Crystal record: RbK2V3O8 (P-3m1)

The starting structure is that of K3V3O8 (P-3m1), with the K on one of its sites replaced by Rb.

Method
VASP relaxed the atoms and the lattice in PBE+U, with PBE PAW potentials (O, K_sv, V_pv, Rb_sv), a 520 eV cutoff, Gaussian smearing of 0.05 eV, U = 3.25 eV on V d and 5×5×5 k-points along the computed cell's own vectors. r2SCAN was run once at that geometry, with no U, from the same starting spins. The spins are collinear and spin–orbit coupling is left out, so no moment has an orbital part. An atom's moment is the part within a sphere round it, so the atoms' moments needn't add up to the cell's. In a test, such moments on V to Ni lay typically 0.2 to 0.4 μB from measured ordered moments. In a test, a search of spin orders like the one below ended with antiparallel spins for three in four known antiferromagnets, and with parallel ones for seven in eight ferromagnets.

Computing times, on virtual CPUs of a shared Intel Xeon server
Method | k-points | Work | Runs | Total CPU time
PBE+U (VASP) | 5×5×5 | 1 cell of 28 atoms, relaxed | 8 | 19 h
r2SCAN (VASP) | 5×5×5 | 1 cell of 28 atoms, fixed geometry | 1 | 5.5 h
A total includes any relaxation, mostly from another method's geometry, and further runs for band edges, spin states, other properties or references, whose cells and meshes can differ.

The PBE+U formation energy is against the pure elements, each relaxed by the same method but with no U on V. It includes the fitted corrections of Wang et al. (2021) that the Materials Project uses: −0.687 eV for each O and −1.700 eV for each V. In a test on known compounds, such values lay typically 0.05 eV per atom from measured enthalpies, and over 0.18 in one case of ten. It doesn't show whether the crystal is stable against other compounds.

Structure
The crystal is trigonal (P-3m1). Its 28-atom cell in JSON:
{"lattice_angstrom": [[-5.7711, 0.0, 0.0], [2.8856, -4.9979, -7.6661], [2.8856, -4.9979, 7.6661]], "species": ["O", "O", "O", "O", "O", "O", "O", "O", "O", "O", "O", "O", "O", "O", "O", "O", "K", "K", "K", "K", "V", "V", "V", "V", "V", "V", "Rb", "Rb"], "fractional": [[0.6667, 0.1898, 0.1435], [0.3333, 0.8102, 0.8565], [0.6661, 0.7446, 0.0885], [0.167, 0.7446, 0.0885], [0.167, 0.495, 0.8389], [0.833, 0.505, 0.1611], [0.833, 0.2554, 0.9115], [0.3339, 0.2554, 0.9115], [0.6667, 0.6898, 0.6435], [0.3333, 0.3102, 0.3565], [0.6661, 0.2446, 0.5885], [0.167, 0.2446, 0.5885], [0.167, 0.995, 0.3389], [0.833, 0.005, 0.6611], [0.833, 0.7554, 0.4115], [0.3339, 0.7554, 0.4115], [0.6667, 0.5155, 0.8179], [0.3333, 0.4845, 0.1821], [0.6667, 0.0155, 0.3179], [0.3333, 0.9845, 0.6821], [0.0, 0.75, 0.25], [0.6667, 0.2997, 0.0337], [0.3333, 0.7003, 0.9663], [0.0, 0.25, 0.75], [0.6667, 0.7997, 0.5337], [0.3333, 0.2003, 0.4663], [0.0, 0.0, 0.0], [0.0, 0.5, 0.5]]}

Spin moments in μB, in the same order of atoms:
PBE+U: 0.00 0.00 −0.01 −0.01 0.01 −0.01 0.01 0.01 0.00 0.00 0.01 0.01 −0.01 0.01 −0.01 −0.01 0.00 0.00 0.00 0.00 1.83 −0.02 0.02 −1.83 0.02 −0.02 0.00 0.00
r2SCAN: 0.00 0.00 −0.02 −0.02 0.02 −0.02 0.02 0.02 0.00 0.00 0.02 0.02 −0.02 0.02 −0.02 −0.02 0.00 0.00 0.00 0.00 1.73 −0.03 0.03 −1.73 0.03 −0.03 0.00 0.00

Results
Property | Method and value
Net spin moment of the 28-atom cell | PBE+U gives 0.00 μB, r2SCAN gives 0.00 μB
Formation energy | PBE+U gives −2.442 eV/atom
Volume | PBE+U gives 15.79 Å³ per atom

In PBE+U the state given has antiparallel spins that cancel, and a gap at the computed k-points. Its spins started with sizes of 3 μB on some of the V. The cell was doubled to hold this order. The crystal was first relaxed from a start with parallel spins, and two other patterns of signs were then tried at that geometry. The lower lay 140 meV per atom of V below the first state, so it was relaxed in its turn and is the one given. The first had parallel spins, with a net moment of 4.00 μB for this cell. An order that wasn't tried may lie lower. The relaxation kept the symmetry of the atoms and their starting spins. Any distortions of under 0.02 Å were then averaged out.